Relaxed structures: Pt3Ni5GeSi3

One point defect at a time was put into Pt3Ni5GeSi3: Si vacancy (next to 6 Ni and 3 Pt); Pt vacancy (14-fold site); Pt vacancy (10-fold site). The perfect cell has 24 atoms. Its lattice was held, and the atoms relaxed.

Pt3Ni5GeSi3 (Pm), relaxed in r2SCAN:
{"group": "Pm", "cell": {"a": 6.084, "b": 3.561, "c": 7.027, "beta": 90.19}, "sites": [["Ge", "1a", 0.7656, 0, 0.6482], ["Ni", "1a", 0.0284, 0, 0.1394], ["Ni", "1a", 0.1436, 0, 0.5681], ["Ni", "1a", 0.6308, 0, 0.9443], ["Ni", "1b", 0.3588, 0.5, 0.0644], ["Ni", "1b", 0.9848, 0.5, 0.8543], ["Pt", "1a", 0.522, 0, 0.3286], ["Pt", "1b", 0.436, 0.5, 0.6817], ["Pt", "1b", 0.8781, 0.5, 0.4184], ["Si", "1a", 0.2506, 0, 0.8783], ["Si", "1b", 0.2537, 0.5, 0.3656], ["Si", "1b", 0.7476, 0.5, 0.1087]]}

Pt3Ni5GeSi3 (Pm), relaxed in PBEsol:
{"group": "Pm", "cell": {"a": 6.009, "b": 3.573, "c": 7.006, "beta": 90.68}, "sites": [["Ge", "1a", 0.7667, 0, 0.6509], ["Ni", "1a", 0.0333, 0, 0.1452], ["Ni", "1a", 0.1462, 0, 0.5648], ["Ni", "1a", 0.6322, 0, 0.9462], ["Ni", "1b", 0.3572, 0.5, 0.062], ["Ni", "1b", 0.9824, 0.5, 0.8521], ["Pt", "1a", 0.5207, 0, 0.3263], ["Pt", "1b", 0.4396, 0.5, 0.6806], ["Pt", "1b", 0.8726, 0.5, 0.4223], ["Si", "1a", 0.2491, 0, 0.8772], ["Si", "1b", 0.2512, 0.5, 0.3632], ["Si", "1b", 0.7488, 0.5, 0.1092]]}

A neutral Si vacancy (next to 6 Ni and 3 Pt) in Pt3Ni5GeSi3 (Pm), 24-atom cell, relaxed in r2SCAN:
23
Lattice="-6.0838 -3.5613 -0.0002 6.0838 -3.5613 0.0002 0.0229 3.5613 7.0266" pbc="T T T"
Ni -2.177 -5.342 0.5
Ni -2.341 -1.781 0.528
Si 1.534 -1.781 0.928
Ni -0.462 -3.34 1.175
Ni -0.462 -0.222 1.175
Pt 1.196 -5.342 1.301
Si -0.929 -5.342 2.416
Pt -3.064 -3.688 2.461
Pt 3.019 -3.435 2.461
Si -1.575 -1.781 2.652
Pt 0.746 -1.781 3.132
Ni -0.833 -3.703 4.023
Ni -0.833 0.142 4.023
Ge 1.448 -3.708 4.552
Ge 1.448 0.146 4.552
Pt -2.638 -1.781 4.836
Pt 3.335 -1.781 4.904
Ni -0.055 -1.781 5.966
Ni 0.156 1.781 6.055
Si 4.513 -0.059 6.223
Si -1.571 0.059 6.223
Ni -3.897 -0.003 6.733
Ni 2.187 0.003 6.733

A neutral Si vacancy (next to 6 Ni and 3 Pt) in Pt3Ni5GeSi3 (Pm), 24-atom cell, relaxed in PBEsol:
23
Lattice="-6.0093 -3.5726 -0.0263 6.0093 -3.5726 0.0263 0.0527 3.5726 7.0059" pbc="T T T"
Ni -2.142 -5.359 0.482
Ni -2.313 -1.786 0.509
Si 1.514 -1.786 0.919
Ni -0.425 -3.345 1.165
Ni -0.425 -0.228 1.165
Pt 1.184 -5.359 1.352
Pt -3.016 -3.693 2.424
Pt 2.993 -3.452 2.451
Si 5.064 -1.786 2.461
Si -1.535 -1.786 2.631
Pt 0.778 -1.786 3.144
Ni -0.825 -3.695 4.008
Ni -0.825 0.123 4.008
Ge 1.444 -3.746 4.532
Ge 1.444 0.173 4.532
Pt -2.577 -1.786 4.83
Pt 3.291 -1.786 4.895
Ni 0.056 -1.786 5.946
Ni 0.17 1.786 6.017
Si 4.489 -0.056 6.228
Si -1.52 0.056 6.202
Ni -3.854 0.015 6.699
Ni 2.155 -0.015 6.725
